Relaxed structures: Ga5AlP2As4

Hydrostatic pressure was applied to Ga5AlP2As4. The atoms and the lattice relaxed at each pressure.

Ga5AlP2As4 (R3), at 2 GPa, relaxed in PBEsol (VASP):
{"group": "R3", "cell": {"a": 6.764, "c": 19.327}, "sites": [["Al", "3a", 0, 0, 0.8321], ["As", "3a", 0, 0, 0.0414], ["As", "9b", 0.0029, 0.6674, 0.209], ["Ga", "3a", 0, 0, 0.1666], ["Ga", "3a", 0, 0, 0.496], ["Ga", "9b", 0.0101, 0.6752, 0.335], ["P", "3a", 0, 0, 0.3743], ["P", "3a", 0, 0, 0.7096]]}

Ga5AlP2As4 (R3), at 4 GPa, relaxed in PBEsol (VASP):
{"group": "R3", "cell": {"a": 6.711, "c": 19.189}, "sites": [["Al", "3a", 0, 0, 0.8321], ["As", "3a", 0, 0, 0.0414], ["As", "9b", 0.0031, 0.6674, 0.2091], ["Ga", "3a", 0, 0, 0.1666], ["Ga", "3a", 0, 0, 0.4958], ["Ga", "9b", 0.0102, 0.6752, 0.335], ["P", "3a", 0, 0, 0.3742], ["P", "3a", 0, 0, 0.7097]]}

Ga5AlP2As4 (R3), at 6 GPa, relaxed in PBEsol (VASP):
{"group": "R3", "cell": {"a": 6.663, "c": 19.064}, "sites": [["Al", "3a", 0, 0, 0.8322], ["As", "3a", 0, 0, 0.0413], ["As", "9b", 0.0032, 0.6674, 0.2092], ["Ga", "3a", 0, 0, 0.1665], ["Ga", "3a", 0, 0, 0.4956], ["Ga", "9b", 0.0104, 0.6752, 0.335], ["P", "3a", 0, 0, 0.3741], ["P", "3a", 0, 0, 0.7098]]}
